Crystal record: Sr6ZnBi2 (P-62m)

The starting structure is a calculated one from the Alexandria database (agm002325921).

We optimised the atoms and lattice with plane-wave PBEsol, keeping the symmetry. We then ran the hybrid HSE06 on the result. For comparison we relaxed it with the machine-learned potential MACE-MPA-0 and r2SCAN.

Computing times, on virtual CPUs of a shared AMD EPYC server
Method | k-points | One run
PBEsol | 4×4×6 | 45 s on 1 CPU
r2SCAN | 4×4×6 | 48 s on 1 CPU
HSE06 | 4×4×6 | 1.9 min on 6 CPUs
HSE12 | 4×4×6 | 1.9 min on 6 CPUs
MACE-MPA-0 | n/a | under 1 s on 1 CPU
One run is the wall time to compute the 9-atom cell from scratch, at fixed geometry with those k-points, plus any analysis of its bands, orbitals and charges, which differs between methods.

HSE06 tends to make a metal's bands too wide and its moments too large, so a GGA is often nearer to measurement. The density of states is a broadened average over interpolated bands, and can be 20% or more from the value at the Fermi level itself.

Formation energy (eV/atom): PBEsol gives −0.549, MACE-MPA-0 gives −0.547, r2SCAN gives −0.643
Volume per atom (Å³): PBEsol gives 37.20, MACE-MPA-0 gives 38.56, r2SCAN gives 38.82
Bulk modulus (GPa): PBEsol gives 25, MACE-MPA-0 gives 21, r2SCAN gives 25
Density of states at E_F (states/eV per atom): PBEsol gives 0.65, HSE06 gives 0.47, r2SCAN gives 0.57
Shear modulus (GPa): PBEsol gives 15, MACE-MPA-0 gives 15, r2SCAN gives 16
Debye temperature from elasticity (K): PBEsol gives 174, MACE-MPA-0 gives 170, r2SCAN gives 177
Highest phonon at Γ (cm⁻¹): PBEsol gives 130, MACE-MPA-0 gives 107, r2SCAN gives 130

It has no band gap in PBEsol. It has none in HSE06 or HSE12 either.

At 0 K, PBEsol finds no imaginary vibration at the zone centre.

The crystal is hexagonal (P-62m). Its primitive cell in extended XYZ format, in Å:
9
Lattice="8.8202 0 0 -4.4101 7.6385 0 0 0 4.97" pbc="T T T"
Zn 0 0 0
Sr 3.62 0 0
Sr 2.6 4.504 0
Sr -1.81 3.135 0
Sr 6.619 0 2.485
Sr 1.1 1.906 2.485
Sr -3.31 5.733 2.485
Bi 0 5.092 2.485
Bi 4.41 2.546 2.485